Relaxed structures: Ir3RhAl6

One point defect at a time was put into Ir3RhAl6: Al vacancy (site 1 of 6); Al vacancy (site 5 of 6). The perfect cell has 30 atoms. Its lattice was held, and the atoms relaxed.

Ir3RhAl6 (P3m1), relaxed in OFR2 (VASP):
{"group": "P3m1", "cell": {"a": 4.162, "c": 10.231}, "sites": [["Al", "1a", 0, 0, 0.3217], ["Al", "1a", 0, 0, 0.8216], ["Al", "1b", "1/3", "2/3", 0.002], ["Al", "1b", "1/3", "2/3", 0.4967], ["Al", "1c", "2/3", "1/3", 0.1794], ["Al", "1c", "2/3", "1/3", 0.6781], ["Ir", "1a", 0, 0, 0.0791], ["Ir", "1c", "2/3", "1/3", 0.4242], ["Ir", "1c", "2/3", "1/3", 0.919], ["Rh", "1a", 0, 0, 0.5782]]}

A neutral Al vacancy (site 1 of 6) in Ir3RhAl6 (P3m1), 30-atom cell, relaxed in r2SCAN (VASP) (doubtful: the result may have an error that comes from the set-up or the analysis):
{"group": "P31m", "cell": {"a": 7.225, "c": 10.246}, "sites": [["Al", "1a", 0, 0, 0.6779], ["Al", "2b", "1/3", "2/3", 0.177], ["Al", "2b", "1/3", "2/3", 0.6773], ["Al", "3c", 0, 0.3326, 0.5048], ["Al", "3c", 0, 0.3353, 0.0012], ["Al", "3c", 0, 0.6668, 0.8205], ["Al", "3c", 0, 0.6672, 0.3211], ["Ir", "1a", 0, 0, 0.9294], ["Ir", "2b", "1/3", "2/3", 0.9211], ["Ir", "3c", 0, 0.6659, 0.0803], ["Ir", "3c", 0, 0.667, 0.5756], ["Rh", "1a", 0, 0, 0.415], ["Rh", "2b", "1/3", "2/3", 0.419]]}

A neutral Al vacancy (site 1 of 6) in Ir3RhAl6 (P3m1), 30-atom cell, relaxed in PBEsol (VASP) (doubtful: the result may have an error that comes from the set-up or the analysis):
{"group": "P31m", "cell": {"a": 7.219, "c": 10.23}, "sites": [["Al", "1a", 0, 0, 0.6786], ["Al", "2b", "1/3", "2/3", 0.1777], ["Al", "2b", "1/3", "2/3", 0.6772], ["Al", "3c", 0, 0.3332, 0.5038], ["Al", "3c", 0, 0.334, 0.0026], ["Al", "3c", 0, 0.6667, 0.8202], ["Al", "3c", 0, 0.6707, 0.3202], ["Ir", "1a", 0, 0, 0.9298], ["Ir", "2b", "1/3", "2/3", 0.9217], ["Ir", "3c", 0, 0.6647, 0.0787], ["Ir", "3c", 0, 0.6667, 0.5749], ["Rh", "1a", 0, 0, 0.4195], ["Rh", "2b", "1/3", "2/3", 0.4198]]}

A neutral Al vacancy (site 1 of 6) in Ir3RhAl6 (P3m1), 30-atom cell, relaxed in OFR2 (VASP) (doubtful: the result may have an error that comes from the set-up or the analysis):
{"group": "P31m", "cell": {"a": 7.209, "c": 10.231}, "sites": [["Al", "1a", 0, 0, 0.6786], ["Al", "2b", "1/3", "2/3", 0.178], ["Al", "2b", "1/3", "2/3", 0.6774], ["Al", "3c", 0, 0.3332, 0.5032], ["Al", "3c", 0, 0.3342, 0.0021], ["Al", "3c", 0, 0.6664, 0.8203], ["Al", "3c", 0, 0.67, 0.3205], ["Ir", "1a", 0, 0, 0.9289], ["Ir", "2b", "1/3", "2/3", 0.9211], ["Ir", "3c", 0, 0.6647, 0.0796], ["Ir", "3c", 0, 0.6668, 0.5757], ["Rh", "1a", 0, 0, 0.4183], ["Rh", "2b", "1/3", "2/3", 0.4195]]}

A neutral Al vacancy (site 5 of 6) in Ir3RhAl6 (P3m1), 30-atom cell, relaxed in r2SCAN (VASP):
{"group": "P31m", "cell": {"a": 7.225, "c": 10.246}, "sites": [["Al", "1a", 0, 0, 0.5045], ["Al", "2b", "1/3", "2/3", 0.5045], ["Al", "2b", "1/3", "2/3", 0.9962], ["Al", "3c", 0, 0.3296, 0.3221], ["Al", "3c", 0, 0.3387, 0.8227], ["Al", "3c", 0, 0.6608, 0.176], ["Al", "3c", 0, 0.6696, 0.6785], ["Ir", "3c", 0, 0.3284, 0.0798], ["Ir", "3c", 0, 0.3339, 0.5776], ["Ir", "3c", 0, 0.6738, 0.9228], ["Rh", "3c", 0, 0.6659, 0.4194]]}

A neutral Al vacancy (site 5 of 6) in Ir3RhAl6 (P3m1), 30-atom cell, relaxed in PBEsol (VASP):
{"group": "P31m", "cell": {"a": 7.219, "c": 10.23}, "sites": [["Al", "1a", 0, 0, 0.5039], ["Al", "2b", "1/3", "2/3", 0.5036], ["Al", "2b", "1/3", "2/3", 0.9968], ["Al", "3c", 0, 0.3301, 0.3219], ["Al", "3c", 0, 0.3379, 0.8225], ["Al", "3c", 0, 0.6615, 0.1765], ["Al", "3c", 0, 0.6692, 0.6786], ["Ir", "3c", 0, 0.3277, 0.0785], ["Ir", "3c", 0, 0.3338, 0.577], ["Ir", "3c", 0, 0.6741, 0.9238], ["Rh", "3c", 0, 0.666, 0.4204]]}

A neutral Al vacancy (site 5 of 6) in Ir3RhAl6 (P3m1), 30-atom cell, relaxed in OFR2 (VASP):
{"group": "P31m", "cell": {"a": 7.209, "c": 10.231}, "sites": [["Al", "1a", 0, 0, 0.5032], ["Al", "2b", "1/3", "2/3", 0.5033], ["Al", "2b", "1/3", "2/3", 0.9974], ["Al", "3c", 0, 0.3298, 0.3218], ["Al", "3c", 0, 0.3378, 0.8227], ["Al", "3c", 0, 0.6613, 0.1764], ["Al", "3c", 0, 0.6693, 0.6787], ["Ir", "3c", 0, 0.3277, 0.0792], ["Ir", "3c", 0, 0.3338, 0.5776], ["Ir", "3c", 0, 0.6735, 0.9229], ["Rh", "3c", 0, 0.6658, 0.4199]]}
